Relaxed structures: AuGa2

In AuGa2, every Ga atom was replaced by In or Sn. Each began in the structure of AuGa2, and the atoms and the lattice relaxed within its symmetry.

AuGa2 (Fm-3m), relaxed in LDA (VASP):
{"group": "Fm-3m", "cell": {"a": 6.028}, "sites": [["Au", "4a", 0, 0, 0], ["Ga", "8c", 0.25, 0.25, 0.25]]}

AuSn2 (Fm-3m), held on the lattice of AuGa2, relaxed in LDA (VASP):
{"group": "Fm-3m", "cell": {"a": 6.028}, "sites": [["Au", "4a", 0, 0, 0], ["Sn", "8c", 0.25, 0.25, 0.25]]}
